Relaxed structures from a DFT study of Sb on Y's site in Y2O3 (Ia-3)

They can include metastable forms and reference structures, such as a clean host or a free molecule. Learned potentials proposed many of the starting structures, and made any amorphous part.

A periodic cell (O96SbY63), relaxed in r2SCAN:
160
Lattice="-10.6087 -10.6087 0 -10.6087 0 -10.6087 0 -10.6087 -10.6087" pbc="T T T"
O -12.246 -12.092 -19.998
O -14.886 -14.444 -19.839
O -17.308 -16.975 -19.732
Y -13.607 -15.922 -18.563
Y -12.934 -10.629 -18.539
Y -15.903 -13.262 -18.219
Y -10.59 -7.97 -18.23
O -17.286 -14.877 -17.413
O -14.533 -11.65 -17.385
O -9.231 -9.572 -17.405
O -16.973 -19.732 -17.307
O -14.874 -17.412 -17.286
O -11.627 -12.102 -17.245
O -19.733 -17.312 -16.975
O -14.41 -14.534 -16.951
O -12.086 -9.22 -16.98
Y -13.261 -18.22 -15.904
Y -15.909 -15.912 -15.911
Y -10.609 -15.903 -15.91
Y -18.563 -13.609 -15.923
Y -13.251 -12.915 -15.899
Y -15.913 -10.611 -15.899
Y -10.605 -10.606 -15.9
Y -7.957 -8.303 -15.91
O -14.442 -19.839 -14.883
O -17.411 -17.287 -14.874
O -12.096 -14.526 -14.857
O -9.107 -11.981 -14.859
O -14.407 -9.231 -14.873
O -11.65 -17.388 -14.532
O -16.95 -14.412 -14.533
O -14.856 -12.097 -14.525
O -9.559 -9.109 -14.528
O -11.65 -6.808 -14.541
O -14.533 -16.952 -14.41
O -19.838 -14.891 -14.448
O -9.229 -14.872 -14.407
O -11.978 -11.642 -14.4
O -6.687 -9.566 -14.426
Y -15.921 -18.563 -13.608
Y -10.6 -13.253 -13.597
Y -18.218 -15.903 -13.26
Y -12.913 -15.9 -13.251
Y -13.597 -10.601 -13.251
Y -8.294 -10.604 -13.251
Y -3.011 -10.606 -13.275
Y -12.918 -5.309 -13.266
Y -10.627 -18.544 -12.93
Y -15.897 -13.252 -12.913
Y -5.306 -13.266 -12.916
Y -10.601 -7.951 -12.911
O -12.095 -20.003 -12.232
O -9.22 -16.98 -12.086
O -14.522 -14.86 -12.094
O -19.978 -12.268 -12.113
O -6.675 -11.65 -12.094
O -17.238 -11.622 -12.101
O -11.976 -9.56 -12.094
O -9.222 -6.342 -12.098
O -11.638 -14.404 -11.978
O -9.557 -12.096 -11.977
O -14.857 -9.107 -11.979
O -4.298 -9.11 -11.977
O -6.344 -6.789 -11.987
O -11.659 -3.809 -11.991
O -6.804 -14.541 -11.651
O -3.808 -11.99 -11.655
O -12.094 -6.677 -11.65
O -12.105 -17.249 -11.623
O -17.379 -14.535 -11.647
O -14.396 -11.981 -11.639
O -9.106 -9.224 -11.643
Y -7.968 -18.234 -10.592
Y -15.9 -15.913 -10.607
Y -10.605 -15.903 -10.605
Y -13.25 -13.6 -10.598
Y -18.542 -12.935 -10.626
Y -7.95 -12.914 -10.601
Y -15.897 -10.607 -10.603
Y -10.6 -10.602 -10.6
Y -5.293 -10.612 -10.6
Y -13.25 -8.295 -10.602
Y -2.659 -8.296 -10.644
Y -7.946 -7.605 -10.602
Y -10.6 -5.293 -10.611
Y -13.277 -3.012 -10.604
O -9.107 -14.531 -9.56
O -12.092 -11.98 -9.557
O -17.405 -9.232 -9.57
O -6.785 -9.228 -9.557
O -14.426 -6.688 -9.565
O -3.8 -6.679 -9.568
O -9.118 -3.895 -9.542
O -0.931 -9.226 -9.328
O -9.573 -17.411 -9.231
O -14.869 -14.411 -9.228
O -16.975 -12.084 -9.216
O -6.34 -12.1 -9.224
O -11.642 -9.11 -9.222
O -9.557 -6.787 -9.226
O -9.326 -0.938 -9.216
O -11.979 -14.863 -9.105
O -9.221 -11.647 -9.107
O -14.526 -9.559 -9.105
O -3.891 -9.545 -9.116
O -6.674 -6.339 -9.108
O -11.98 -4.298 -9.112
Y -10.602 -13.254 -8.293
Y -15.909 -7.959 -8.3
Y -5.295 -7.952 -8.301
Y -10.646 -2.655 -8.294
Y -8.301 -15.914 -7.959
Y -18.231 -10.594 -7.968
Y -2.993 -5.301 -7.958
Y -12.911 -10.602 -7.949
Y -7.604 -10.604 -7.947
Y -8.301 -5.296 -7.95
Y -10.604 -7.948 -7.604
Y -5.312 -2.65 -7.612
O -14.539 -11.652 -6.803
O -9.226 -9.558 -6.787
O -1.373 -6.366 -6.823
O -11.988 -6.346 -6.786
O -6.684 -4.258 -6.79
O -9.565 -14.431 -6.689
O -11.65 -12.098 -6.676
O -6.337 -9.112 -6.675
O -4.256 -6.793 -6.684
O -9.57 -3.803 -6.676
O -3.815 -3.925 -6.352
O -6.819 -1.374 -6.36
O -6.784 -11.99 -6.349
O -12.1 -9.223 -6.342
O -9.111 -6.676 -6.336
Y -13.265 -12.919 -5.307
Y -10.61 -10.602 -5.294
Y -7.952 -8.304 -5.293
Y -2.648 -7.613 -5.312
Y -5.302 -5.305 -5.302
Y -0.005 -5.316 -5.318
Y -7.959 -2.995 -5.299
Y -5.315 -0.003 -5.313
O -9.113 -11.979 -4.31
O -6.791 -6.686 -4.257
O -1.503 -3.945 -4.281
O -9.548 -9.119 -3.892
O -6.351 -3.817 -3.923
O -4.278 -1.501 -3.94
O -11.99 -11.656 -3.807
O -6.678 -9.571 -3.803
O -3.924 -6.355 -3.815
Y -10.602 -13.28 -3.013
Y -5.299 -7.963 -2.993
Y -8.295 -10.652 -2.654
Y -7.612 -5.315 -2.649
O -3.941 -4.279 -1.501
O -6.361 -6.823 -1.373
O -9.222 -9.327 -0.936
Y -5.314 -5.318 -0.003
Sb -0.054 -0.036 -0.036

A periodic cell (O96SbY63, charge -2), relaxed in r2SCAN:
160
Lattice="-10.6087 -10.6087 0 -10.6087 0 -10.6087 0 -10.6087 -10.6087" pbc="T T T"
O -12.226 -12.051 -20.002
O -14.866 -14.414 -19.85
O -17.27 -16.939 -19.711
Y -13.603 -15.902 -18.582
Y -12.924 -10.54 -18.553
Y -15.899 -13.257 -18.232
Y -10.627 -7.953 -18.23
O -17.285 -14.864 -17.401
O -14.536 -11.643 -17.397
O -9.223 -9.551 -17.403
O -16.939 -19.712 -17.269
O -14.865 -17.402 -17.285
O -11.646 -12.1 -17.248
O -14.415 -14.53 -16.958
O -19.712 -17.27 -16.938
O -12.083 -9.229 -16.871
Y -13.257 -18.232 -15.899
Y -15.91 -15.909 -15.909
Y -18.582 -13.602 -15.902
Y -13.258 -12.908 -15.915
Y -10.597 -10.612 -15.921
Y -7.955 -8.295 -15.915
Y -10.607 -5.295 -15.902
O -14.415 -19.851 -14.865
O -17.402 -17.285 -14.864
O -12.102 -14.535 -14.873
O -9.108 -11.999 -14.869
O -14.43 -9.229 -14.872
O -11.643 -17.397 -14.536
O -16.959 -14.415 -14.53
O -14.874 -12.102 -14.535
O -9.557 -9.116 -14.534
O -11.656 -6.802 -14.535
O -14.531 -16.959 -14.415
O -19.851 -14.865 -14.413
O -9.229 -14.873 -14.429
O -11.984 -11.654 -14.406
O -6.684 -9.568 -14.416
Y -15.903 -18.582 -13.602
Y -10.611 -13.269 -13.611
Y -18.233 -15.899 -13.257
Y -12.909 -15.915 -13.257
Y -13.611 -10.611 -13.269
Y -8.307 -10.615 -13.268
Y -12.922 -5.326 -13.267
Y -2.975 -10.681 -13.222
Y -10.54 -18.553 -12.923
Y -15.916 -13.258 -12.908
Y -5.327 -13.267 -12.922
Y -10.614 -7.969 -12.926
O -12.051 -20.001 -12.226
O -9.23 -16.872 -12.082
O -14.536 -14.873 -12.102
O -6.722 -11.667 -12.113
O -17.25 -11.646 -12.1
O -11.992 -9.579 -12.108
O -9.23 -6.376 -12.12
O -11.654 -14.407 -11.983
O -20.004 -12.224 -12.049
O -9.58 -12.108 -11.992
O -4.297 -9.152 -11.992
O -14.87 -9.107 -11.998
O -6.348 -6.8 -11.992
O -11.635 -3.919 -12.02
O -6.803 -14.535 -11.655
O -14.407 -11.983 -11.653
O -9.125 -9.243 -11.658
O -12.113 -6.722 -11.667
O -12.1 -17.249 -11.646
O -17.398 -14.536 -11.643
O -3.919 -12.021 -11.635
Y -13.223 -2.975 -10.681
Y -7.954 -18.23 -10.626
Y -10.613 -15.921 -10.596
Y -5.296 -15.902 -10.606
Y -13.27 -13.611 -10.61
Y -7.969 -12.926 -10.613
Y -15.922 -10.596 -10.612
Y -10.617 -10.617 -10.617
Y -5.33 -10.617 -10.615
Y -13.269 -8.306 -10.614
Y -2.67 -8.256 -10.613
Y -7.963 -7.621 -10.621
Y -10.616 -5.33 -10.616
Y -5.32 -5.302 -10.611
Y -18.554 -12.923 -10.539
O -9.117 -14.534 -9.556
O -12.109 -11.992 -9.579
O -17.404 -9.223 -9.55
O -6.838 -9.239 -9.57
O -14.416 -6.684 -9.568
O -3.853 -6.674 -9.575
O -9.115 -4.004 -9.595
O -9.551 -17.404 -9.222
O -14.873 -14.43 -9.229
O -16.873 -12.083 -9.23
O -6.376 -12.12 -9.23
O -11.659 -9.124 -9.243
O -9.571 -6.838 -9.239
O -11.993 -4.297 -9.152
O -11.999 -14.869 -9.107
O -9.244 -11.658 -9.124
O -14.535 -9.557 -9.116
O -4.005 -9.596 -9.114
O -1.327 -8.865 -9.064
O -6.699 -6.358 -9.125
O -9.066 -1.326 -8.866
Y -10.615 -13.269 -8.306
Y -15.916 -7.954 -8.294
Y -5.323 -7.971 -8.314
Y -10.613 -2.67 -8.256
Y -8.295 -15.916 -7.954
Y -18.231 -10.627 -7.952
Y -12.926 -10.613 -7.969
Y -7.621 -10.621 -7.963
Y -8.315 -5.323 -7.971
Y -3.002 -5.329 -7.963
Y -10.622 -7.963 -7.621
Y -5.304 -2.654 -7.61
O -14.536 -11.656 -6.802
O -9.24 -9.57 -6.838
O -11.993 -6.347 -6.8
O -1.384 -6.327 -6.774
O -6.692 -4.273 -6.815
O -9.568 -14.416 -6.683
O -11.667 -12.113 -6.721
O -6.358 -9.125 -6.699
O -4.274 -6.815 -6.692
O -9.575 -3.853 -6.673
O -12.12 -9.23 -6.375
O -9.125 -6.699 -6.358
O -3.822 -3.946 -6.359
O -6.8 -11.992 -6.347
O -6.775 -1.383 -6.327
Y -13.268 -12.922 -5.327
Y -15.903 -10.606 -5.295
Y -10.617 -10.615 -5.329
Y -5.302 -10.611 -5.32
Y -7.971 -8.314 -5.323
Y -2.654 -7.61 -5.303
Y -10.612 -5.32 -5.302
Y -5.317 -5.317 -5.317
Y -7.964 -3.002 -5.329
O -9.153 -11.992 -4.296
O -6.815 -6.692 -4.273
O -1.518 -3.93 -4.267
O -9.596 -9.114 -4.004
O -12.021 -11.635 -3.919
O -6.674 -9.575 -3.853
O -6.36 -3.822 -3.946
O -4.268 -1.518 -3.93
O -3.947 -6.359 -3.822
Y -10.682 -13.222 -2.974
Y -5.329 -7.963 -3.002
Y -8.257 -10.612 -2.67
Y -7.611 -5.304 -2.653
O -3.931 -4.267 -1.517
O -6.328 -6.774 -1.383
O -8.867 -9.065 -1.325
Sb -0.479 -0.479 -0.479

A periodic cell (O96SbY63, charge -1, atomic moments summing to 0.6 μB), relaxed in r2SCAN:
160
Lattice="-10.6087 -10.6087 0 -10.6087 0 -10.6087 0 -10.6087 -10.6087" pbc="T T T"
O -12.174 -12.026 -20.036
O -14.869 -14.419 -19.845
O -17.289 -16.956 -19.726
Y -13.61 -15.912 -18.57
Y -12.937 -10.566 -18.541
Y -15.909 -13.262 -18.223
Y -10.628 -7.967 -18.244
O -17.29 -14.871 -17.409
O -14.543 -11.654 -17.395
O -9.235 -9.562 -17.41
O -16.956 -19.726 -17.289
O -14.872 -17.409 -17.29
O -11.649 -12.097 -17.254
O -19.726 -17.289 -16.956
O -14.418 -14.534 -16.953
O -12.094 -9.224 -16.908
Y -13.263 -18.223 -15.909
Y -15.916 -15.916 -15.916
Y -18.569 -13.61 -15.912
Y -13.259 -12.912 -15.909
Y -10.606 -10.607 -15.909
Y -7.957 -8.298 -15.922
O -14.419 -19.845 -14.868
O -17.409 -17.29 -14.872
O -12.099 -14.53 -14.87
O -9.108 -11.989 -14.868
O -14.419 -9.226 -14.871
O -11.654 -17.395 -14.543
O -16.953 -14.418 -14.534
O -14.87 -12.099 -14.53
O -9.558 -9.112 -14.532
O -11.65 -6.796 -14.532
O -14.534 -16.953 -14.418
O -19.845 -14.868 -14.419
O -9.226 -14.871 -14.419
O -11.985 -11.65 -14.403
O -6.684 -9.567 -14.421
Y -15.912 -18.57 -13.61
Y -10.605 -13.261 -13.608
Y -18.223 -15.909 -13.263
Y -12.912 -15.908 -13.259
Y -13.607 -10.605 -13.261
Y -8.301 -10.61 -13.262
Y -12.916 -5.308 -13.263
Y -2.99 -10.628 -13.248
Y -10.566 -18.541 -12.938
Y -15.908 -13.259 -12.912
Y -5.308 -13.263 -12.916
Y -10.609 -7.961 -12.92
O -12.026 -20.035 -12.174
O -9.224 -16.909 -12.094
O -14.53 -14.87 -12.099
O -6.695 -11.659 -12.107
O -17.254 -11.649 -12.098
O -11.986 -9.568 -12.102
O -9.23 -6.358 -12.111
O -11.65 -14.403 -11.985
O -20.036 -12.174 -12.026
O -9.568 -12.102 -11.986
O -14.868 -9.108 -11.989
O -4.285 -9.131 -11.992
O -6.345 -6.799 -11.991
O -11.639 -3.844 -11.994
O -17.395 -14.543 -11.654
O -6.796 -14.532 -11.65
O -9.118 -9.235 -11.654
O -12.107 -6.696 -11.659
O -12.097 -17.254 -11.65
O -14.403 -11.985 -11.65
O -3.844 -11.994 -11.639
Y -7.967 -18.244 -10.628
Y -10.607 -15.909 -10.606
Y -13.261 -13.607 -10.605
Y -18.541 -12.937 -10.566
Y -7.961 -12.919 -10.609
Y -15.909 -10.606 -10.607
Y -10.61 -10.61 -10.61
Y -5.319 -10.605 -10.608
Y -13.262 -8.301 -10.61
Y -2.673 -8.258 -10.608
Y -7.959 -7.613 -10.616
Y -10.608 -5.319 -10.605
Y -5.31 -5.3 -10.609
Y -13.248 -2.991 -10.628
O -9.112 -14.532 -9.557
O -12.102 -11.986 -9.568
O -17.41 -9.235 -9.562
O -6.824 -9.232 -9.568
O -14.421 -6.684 -9.568
O -3.834 -6.667 -9.559
O -9.112 -3.98 -9.572
O -9.562 -17.41 -9.235
O -14.871 -14.419 -9.226
O -16.909 -12.094 -9.224
O -6.357 -12.111 -9.23
O -11.654 -9.118 -9.235
O -1.226 -9.005 -9.159
O -9.568 -6.824 -9.232
O -11.989 -14.868 -9.108
O -9.235 -11.654 -9.118
O -14.532 -9.558 -9.112
O -3.98 -9.572 -9.111
O -6.691 -6.35 -9.122
O -11.993 -4.285 -9.131
O -9.159 -1.226 -9.005
Y -10.61 -13.262 -8.301
Y -15.923 -7.958 -8.299
Y -5.319 -7.958 -8.303
Y -10.608 -2.673 -8.258
Y -8.298 -15.923 -7.958
Y -18.244 -10.628 -7.966
Y -12.919 -10.609 -7.961
Y -7.613 -10.616 -7.959
Y -8.303 -5.319 -7.958
Y -2.999 -5.308 -7.953
Y -10.616 -7.959 -7.613
Y -5.3 -2.652 -7.604
O -14.532 -11.651 -6.796
O -9.232 -9.568 -6.824
O -11.991 -6.345 -6.799
O -1.381 -6.342 -6.791
O -6.683 -4.268 -6.802
O -9.567 -14.421 -6.684
O -11.659 -12.106 -6.695
O -6.35 -9.122 -6.691
O -4.268 -6.802 -6.683
O -9.559 -3.834 -6.667
O -12.111 -9.23 -6.357
O -9.122 -6.691 -6.351
O -6.799 -11.991 -6.345
O -3.81 -3.931 -6.345
O -6.791 -1.381 -6.342
Y -13.263 -12.916 -5.308
Y -10.605 -10.608 -5.319
Y -5.3 -10.609 -5.31
Y -7.958 -8.303 -5.319
Y -2.652 -7.604 -5.3
Y -10.609 -5.31 -5.3
Y -5.305 -5.305 -5.305
Y 0.002 -5.305 -5.305
Y -7.953 -2.999 -5.308
Y -5.305 0.001 -5.305
O -9.13 -11.992 -4.285
O -6.802 -6.683 -4.268
O -1.498 -3.924 -4.262
O -9.571 -9.112 -3.98
O -6.345 -3.811 -3.931
O -4.262 -1.498 -3.924
O -11.994 -11.639 -3.844
O -6.667 -9.559 -3.834
O -3.931 -6.345 -3.811
Y -10.628 -13.248 -2.99
Y -5.308 -7.953 -2.999
Y -8.258 -10.608 -2.673
Y -7.604 -5.3 -2.652
O -3.924 -4.262 -1.498
O -6.342 -6.791 -1.381
O -9.006 -9.16 -1.226
Sb -0.243 -0.243 -0.244
Y -5.305 -5.305 0.001

A periodic cell (O96SbY63, charge +1, atomic moments summing to 0.9 μB), relaxed in r2SCAN:
160
Lattice="-10.6087 -10.6087 0 -10.6087 0 -10.6087 0 -10.6087 -10.6087" pbc="T T T"
O -12.048 -11.945 -20.252
O -14.865 -14.414 -19.844
O -17.296 -16.958 -19.723
Y -13.601 -15.91 -18.566
Y -12.907 -10.621 -18.558
Y -15.915 -13.261 -18.221
Y -10.581 -7.954 -18.216
O -17.293 -14.868 -17.404
O -14.527 -11.647 -17.413
O -9.226 -9.569 -17.401
O -16.958 -19.724 -17.296
O -14.868 -17.404 -17.293
O -11.651 -12.106 -17.314
O -19.724 -17.296 -16.958
O -14.421 -14.534 -16.96
O -12.101 -9.232 -16.994
Y -13.261 -18.221 -15.915
Y -15.911 -15.911 -15.911
Y -18.565 -13.601 -15.91
Y -13.261 -12.921 -15.914
Y -10.605 -10.611 -15.911
Y -7.954 -8.302 -15.903
O -14.415 -19.844 -14.865
O -17.404 -17.293 -14.868
O -12.105 -14.539 -14.869
O -9.119 -11.988 -14.871
O -14.417 -9.233 -14.873
O -11.647 -17.414 -14.527
O -16.96 -14.421 -14.534
O -14.869 -12.105 -14.539
O -9.569 -9.118 -14.536
O -11.651 -6.8 -14.539
O -14.534 -16.96 -14.421
O -19.844 -14.865 -14.414
O -9.233 -14.873 -14.417
O -11.987 -11.653 -14.431
O -6.679 -9.565 -14.418
Y -15.91 -18.565 -13.601
Y -10.61 -13.262 -13.602
Y -18.221 -15.915 -13.261
Y -12.921 -15.914 -13.261
Y -13.602 -10.61 -13.262
Y -8.301 -10.608 -13.258
Y -3.004 -10.632 -13.266
Y -12.915 -5.314 -13.263
Y -10.621 -18.559 -12.906
Y -15.914 -13.261 -12.921
Y -5.314 -13.263 -12.915
Y -10.607 -7.957 -12.914
O -9.232 -16.994 -12.101
O -14.539 -14.869 -12.105
O -17.314 -11.651 -12.106
O -6.679 -11.646 -12.097
O -11.987 -9.565 -12.102
O -9.228 -6.344 -12.096
O -11.946 -20.252 -12.046
O -11.653 -14.431 -11.987
O -9.565 -12.102 -11.987
O -14.871 -9.12 -11.988
O -4.23 -9.113 -11.983
O -6.345 -6.797 -11.984
O -11.65 -3.814 -11.991
O -20.25 -12.049 -11.947
O -12.106 -17.315 -11.651
O -6.8 -14.539 -11.651
O -14.431 -11.987 -11.653
O -9.113 -9.228 -11.65
O -17.414 -14.527 -11.647
O -3.814 -11.991 -11.65
O -12.097 -6.679 -11.647
Y -7.954 -18.216 -10.581
Y -10.611 -15.911 -10.605
Y -13.262 -13.602 -10.61
Y -18.56 -12.907 -10.621
Y -7.957 -12.914 -10.607
Y -15.911 -10.605 -10.611
Y -10.607 -10.607 -10.607
Y -5.303 -10.612 -10.605
Y -13.258 -8.302 -10.608
Y -2.657 -8.31 -10.603
Y -7.954 -7.613 -10.605
Y -10.605 -5.303 -10.612
Y -5.303 -5.304 -10.608
Y -13.266 -3.004 -10.632
O -9.118 -14.536 -9.569
O -12.102 -11.987 -9.565
O -17.401 -9.226 -9.569
O -6.782 -9.229 -9.563
O -14.418 -6.679 -9.565
O -3.801 -6.689 -9.57
O -9.112 -3.893 -9.561
O -0.929 -9.198 -9.294
O -9.569 -17.401 -9.226
O -14.873 -14.417 -9.233
O -16.994 -12.101 -9.232
O -6.344 -12.096 -9.228
O -11.65 -9.113 -9.227
O -9.563 -6.783 -9.229
O -9.294 -0.931 -9.195
O -11.988 -14.871 -9.119
O -9.227 -11.651 -9.113
O -14.536 -9.57 -9.118
O -3.893 -9.561 -9.111
O -6.677 -6.345 -9.11
O -11.983 -4.23 -9.113
Y -10.608 -13.258 -8.301
Y -15.903 -7.954 -8.302
Y -5.301 -7.954 -8.296
Y -10.603 -2.656 -8.31
Y -8.302 -15.903 -7.954
Y -18.216 -10.581 -7.954
Y -12.914 -10.607 -7.957
Y -7.613 -10.605 -7.954
Y -8.296 -5.301 -7.954
Y -2.995 -5.3 -7.956
Y -10.605 -7.954 -7.613
Y -5.309 -2.65 -7.616
O -14.538 -11.651 -6.799
O -9.229 -9.563 -6.783
O -1.372 -6.355 -6.807
O -11.984 -6.345 -6.797
O -6.684 -4.255 -6.794
O -9.565 -14.418 -6.679
O -11.646 -12.097 -6.679
O -6.345 -9.11 -6.677
O -4.256 -6.794 -6.684
O -9.57 -3.801 -6.688
O -6.807 -1.372 -6.355
O -6.797 -11.984 -6.345
O -12.096 -9.228 -6.343
O -9.11 -6.677 -6.345
O -3.814 -3.923 -6.349
Y -13.263 -12.915 -5.314
Y -10.612 -10.605 -5.303
Y -5.304 -10.608 -5.303
Y -7.954 -8.296 -5.3
Y -2.65 -7.616 -5.309
Y -10.608 -5.303 -5.304
Y -5.306 -5.306 -5.306
Y 0 -5.305 -5.305
Y -7.956 -2.995 -5.3
Y -5.305 0 -5.305
O -6.794 -6.684 -4.255
O -1.495 -3.924 -4.262
O -9.113 -11.983 -4.23
O -9.561 -9.112 -3.893
O -6.35 -3.814 -3.923
O -4.262 -1.495 -3.924
O -11.991 -11.649 -3.814
O -6.689 -9.57 -3.801
O -3.923 -6.35 -3.814
Y -10.632 -13.266 -3.004
Y -5.3 -7.957 -2.995
Y -8.311 -10.603 -2.655
Y -7.616 -5.309 -2.65
O -3.924 -4.262 -1.495
O -6.355 -6.807 -1.372
O -9.197 -9.293 -0.93
Y -5.305 -5.306 0
Sb -0.007 -0.005 -0.004

A periodic cell (O48SbY31, charge +2), relaxed in HSE06:
80
Lattice="0 0 -10.6087 0 10.6087 0 10.6087 0 0" pbc="T T T"
Y 7.941 2.288 -10.596
Y 2.663 3.008 -10.558
O 9.272 9.333 -9.783
O 3.849 1.392 -9.567
O 6.818 3.917 -9.573
O 1.486 6.739 -9.566
O 9.78 1.336 -9.335
O 1.275 9.78 -9.275
O 1.043 3.849 -9.219
O 6.353 6.814 -9.248
O 4.187 9.124 -9.234
O 6.738 1.045 -9.123
O 3.922 4.259 -9.114
O 9.23 6.42 -9.127
Y 5.326 2.667 -8.296
Y 0.013 7.942 -8.323
Y 7.614 5.323 -7.957
Y 3.007 0.053 -7.947
Y 2.314 5.327 -7.945
Y 8.319 10.594 -7.945
Y 0.052 2.664 -7.602
Y 5.284 7.955 -7.618
O 1.391 1.044 -6.762
O 9.244 4.254 -6.817
O 3.917 6.361 -6.785
O 6.69 9.57 -6.821
O 4.259 1.497 -6.688
O 6.36 3.826 -6.694
O 1.038 6.819 -6.694
O 9.563 9.121 -6.742
O 9.123 1.377 -6.423
O 1.496 3.923 -6.351
O 6.781 6.691 -6.364
O 3.793 9.245 -6.357
Y 5.303 0 -5.307
Y 10.607 0 -5.307
Y 2.666 2.315 -5.284
Y 7.953 2.993 -5.326
Y 5.303 5.304 -5.307
Y 10.607 5.304 -5.307
Y 2.653 7.615 -5.288
Y 7.941 8.293 -5.33
O 6.813 1.363 -4.257
O 9.11 6.685 -4.262
O 3.825 3.917 -4.249
O 1.483 9.231 -4.191
O 1.044 1.488 -3.871
O 9.569 3.789 -3.92
O 4.246 6.782 -3.92
O 6.348 9.111 -3.926
O 9.215 9.564 -3.852
O 3.916 1.038 -3.792
O 6.69 4.247 -3.828
O 1.362 6.354 -3.798
Y 5.322 2.653 -2.996
Y 10.554 7.944 -3.011
Y 2.287 0.014 -2.669
Y 2.992 5.285 -2.656
Y 8.292 5.281 -2.669
Y 7.599 10.555 -2.667
Y 10.592 2.666 -2.291
Y 5.28 7.941 -2.318
O 1.376 4.188 -1.487
O 6.684 6.349 -1.5
O 3.868 9.564 -1.49
O 6.419 1.484 -1.38
O 4.253 3.794 -1.366
O 9.563 6.759 -1.395
O 9.332 0.828 -1.339
O 0.827 9.272 -1.278
O 9.12 3.869 -1.047
O 3.789 6.691 -1.041
O 6.758 9.216 -1.047
O 1.335 1.276 -0.831
Y 7.943 7.6 -0.056
Y 5.304 0 -0.002
Sb 10.608 0 -0.003
Y -0.001 5.304 -0.003
Y 5.303 5.304 -0.002
Y 2.664 8.32 -0.018

A periodic cell (O48SbY31, charge +1, net moment 1 μB), relaxed in HSE06:
80
Lattice="0 0 -10.6087 0 10.6087 0 10.6087 0 0" pbc="T T T"
Y 2.662 3 -10.582
O 3.838 1.381 -9.572
O 6.809 3.916 -9.575
O 1.49 6.711 -9.566
O 9.174 9.264 -9.646
O 9.679 1.404 -9.298
O 1.047 3.829 -9.23
O 6.353 6.797 -9.245
O 4.225 9.119 -9.235
O 1.322 9.666 -9.202
O 6.721 1.045 -9.129
O 3.927 4.255 -9.124
O 9.233 6.374 -9.129
Y 5.319 2.656 -8.304
Y 0.003 7.941 -8.313
Y 3.009 0.03 -7.956
Y 2.315 5.309 -7.955
Y 7.616 5.308 -7.963
Y 8.309 10.591 -7.952
Y 0.039 2.655 -7.609
Y 5.298 7.949 -7.62
O 1.389 1.038 -6.781
O 9.241 4.248 -6.814
O 3.924 6.35 -6.797
O 6.689 9.562 -6.813
O 4.264 1.488 -6.691
O 6.359 3.815 -6.695
O 1.044 6.8 -6.695
O 9.567 9.116 -6.713
O 9.127 1.375 -6.395
O 1.496 3.918 -6.355
O 6.791 6.681 -6.364
O 3.806 9.232 -6.363
Y 2.664 2.306 -5.3
Y 7.958 2.99 -5.322
Y 0.001 5.299 -5.313
Y 5.307 5.299 -5.312
Y 2.657 7.607 -5.303
Y 7.951 8.29 -5.322
Y 0.002 10.603 -5.309
Y 5.306 10.601 -5.311
O 6.806 1.366 -4.266
O 3.824 3.915 -4.261
O 9.116 6.676 -4.27
O 1.49 9.224 -4.238
O 1.052 1.481 -3.899
O 9.569 3.797 -3.93
O 4.255 6.783 -3.929
O 6.35 9.107 -3.934
O 3.925 1.035 -3.81
O 6.69 4.247 -3.828
O 1.375 6.344 -3.814
O 9.225 9.559 -3.837
Y 5.316 2.647 -3.003
Y 10.583 7.941 -3.017
Y 2.998 5.288 -2.662
Y 8.298 5.29 -2.669
Y 2.306 10.602 -2.668
Y 7.602 10.573 -2.67
Y 10.602 2.658 -2.31
Y 5.298 7.942 -2.321
O 1.383 4.217 -1.491
O 6.685 6.341 -1.503
O 3.907 9.559 -1.495
O 9.272 0.964 -1.443
O 6.384 1.482 -1.386
O 4.257 3.797 -1.378
O 9.567 6.774 -1.395
O 0.977 9.162 -1.35
O 9.124 3.897 -1.053
O 3.805 6.68 -1.05
O 6.783 9.216 -1.052
O 1.414 1.313 -0.944
Y 7.95 2.298 -0.007
Y 0.002 5.302 -0.008
Y 5.308 5.298 -0.009
Y 7.95 7.593 -0.037
Y 2.665 8.301 -0.019
Y 5.31 10.601 -0.007
Sb 10.608 10.602 -0.008

A periodic cell (O48SbY31), relaxed in HSE06:
80
Lattice="0 0 -10.6087 0 10.6087 0 10.6087 0 0" pbc="T T T"
Y 2.649 2.991 -10.599
Y 5.329 10.604 -10.603
O 3.829 1.381 -9.571
O 6.796 3.917 -9.573
O 1.493 6.708 -9.55
O 9.007 9.15 -9.417
O 9.667 1.381 -9.326
O 1.044 3.819 -9.234
O 6.339 6.776 -9.232
O 4.254 9.13 -9.219
O 1.306 9.646 -9.206
O 6.721 1.064 -9.123
O 3.916 4.247 -9.132
O 9.238 6.324 -9.127
Y 5.312 2.65 -8.314
Y 10.582 7.956 -8.304
Y 3 0.012 -7.97
Y 2.303 5.31 -7.962
Y 7.607 5.299 -7.966
Y 8.295 10.586 -7.933
Y 0.03 2.644 -7.615
Y 5.307 7.952 -7.609
O 1.388 1.043 -6.791
O 9.235 4.24 -6.814
O 3.925 6.342 -6.797
O 6.682 9.559 -6.781
O 4.255 1.48 -6.698
O 6.352 3.814 -6.69
O 1.042 6.787 -6.695
O 9.58 9.121 -6.65
O 9.137 1.393 -6.378
O 1.488 3.908 -6.364
O 6.796 6.681 -6.356
O 3.81 9.223 -6.368
Y -0.001 0.005 -5.294
Y 2.657 2.294 -5.299
Y 7.96 3.001 -5.312
Y 5.31 5.303 -5.308
Y 10.607 5.299 -5.321
Y 2.654 7.599 -5.314
Y 7.959 8.302 -5.298
Y 5.293 10.598 -5.308
O 6.785 1.378 -4.282
O 3.819 3.919 -4.267
O 9.119 6.672 -4.277
O 1.493 9.234 -4.311
O 1.064 1.484 -3.899
O 9.568 3.819 -3.934
O 4.265 6.789 -3.927
O 6.346 9.116 -3.93
O 3.922 1.033 -3.818
O 6.691 4.255 -3.822
O 1.385 6.326 -3.841
O 9.231 9.564 -3.806
Y 5.305 2.646 -3.013
Y 0.018 7.942 -3.025
Y 7.596 0.004 -2.664
Y 3.01 5.304 -2.658
Y 8.312 5.31 -2.659
Y 2.314 10.564 -2.657
Y 10.598 2.669 -2.312
Y 5.318 7.956 -2.301
O 9.148 1.187 -1.588
O 1.398 4.243 -1.486
O 6.689 6.339 -1.494
O 1.248 8.949 -1.513
O 3.977 9.587 -1.486
O 6.327 1.491 -1.38
O 4.252 3.8 -1.386
O 9.569 6.803 -1.392
O 1.401 1.301 -0.961
O 9.13 3.958 -1.031
O 3.841 6.672 -1.048
O 6.813 9.226 -1.047
Y 7.955 2.313 -0.038
Y 0.017 5.325 -0.014
Y 5.308 5.291 -0.011
Y 7.954 7.594 0
Y 2.682 8.289 -0.026
Sb 10.551 10.586 -0.03
